Relaxed structures: Ti

A uniaxial stress strained pure Ti along [1-100]. Positive strain is tensile. The atoms and the rest of the lattice relaxed, so that the only stress is the imposed one.

Ti (P63/mmc), +0.5% uniaxial strain along [1-100], relaxed in PBE:
{"group": "Cmcm", "cell": {"a": 2.933, "b": 5.115, "c": 4.647}, "sites": [["Ti", "4c", 0, 0.3346, 0.25]]}

Ti (P63/mmc), +1% uniaxial strain along [1-100], relaxed in PBE:
{"group": "Cmcm", "cell": {"a": 2.927, "b": 5.14, "c": 4.64}, "sites": [["Ti", "4c", 0, 0.3357, 0.25]]}

Ti (P63/mmc), +1.5% uniaxial strain along [1-100], relaxed in PBE:
{"group": "Cmcm", "cell": {"a": 2.922, "b": 5.166, "c": 4.635}, "sites": [["Ti", "4c", 0, 0.337, 0.25]]}

Ti (P63/mmc), +1.5% uniaxial strain along [1-100], other dimensions held, relaxed in PBE:
{"group": "Cmcm", "cell": {"a": 2.938, "b": 5.166, "c": 4.653}, "sites": [["Ti", "4c", 0, 0.3359, 0.25]]}
